Magnetic moments of Nb4V2Ir6Zn (R-3m)

The starting structure is that of Nb6Zn7 (R-3m), with the Nb on one of its sites replaced by V, and the Zn on one of its sites replaced by Ir.

Method
VASP relaxed the atoms and the lattice in PBE, with PBE PAW potentials (V_pv, Zn, Nb_pv, Ir), a 520 eV cutoff, Gaussian smearing of 0.1 eV and 6×6×6 k-points along the computed cell's own vectors. The spins are collinear and spin–orbit coupling is left out, so no moment has an orbital part. An atom's moment is the part within a sphere round it, so the atoms' moments needn't add up to the cell's.

Computing times, on virtual CPUs of a shared Intel Xeon server
Method | k-points | Work | Runs | Total CPU time
PBE (VASP) | 6×6×6 | 1 cell of 13 atoms, relaxed | 7 | 12 h
A total includes any relaxation, mostly from another method's geometry, and further runs for band edges, spin states, other properties or references, whose cells and meshes can differ.

A machine-learned potential finds that the relaxed structure, once disturbed, distorts and gains about 15 meV per atom or more. The PBE formation energy is against the pure elements, each relaxed by the same method, and has no fitted corrections. In a test on known compounds, such values lay typically 0.05 eV per atom from measured enthalpies, and over 0.18 in one case of ten. It doesn't show whether the crystal is stable against other compounds.

Structure
The crystal is trigonal, R-3m (No. 166, hexagonal axes), with a = 5.231 Å, c = 25.943 Å. These and the sites are of the conventional cell, and the computed one has 13 atoms.

Element | Site | Position | Spin moment in PBE (μB)
V | 6c | 0, 0, 0.4556 | 0.00
Zn | 3a | 0, 0, 0 | 0.00
Nb | 6c | 0, 0, 0.1678 | 0.00
Nb | 6c | 0, 0, 0.3533 | 0.00
Ir | 18h | 0.3359, 0.1679, 0.0785 | 0.00

Results
Net spin moment of the 13-atom cell: PBE gives 0.00 μB
Formation energy: PBE gives −0.382 eV/atom
Volume: PBE gives 15.77 Å³ per atom

In PBE the state given has no atom with a moment of 0.1 μB or more, and no gap or one of under 0.1 eV. Its spins started with sizes of 2.5 μB on V. The crystal was first relaxed from a start with parallel spins, and two other patterns of signs were then tried at that geometry. Both ended with much the same moments as the first. An order that wasn't tried may lie lower. The relaxation kept the symmetry of the atoms and their starting spins. Any distortions of under 0.02 Å were then averaged out.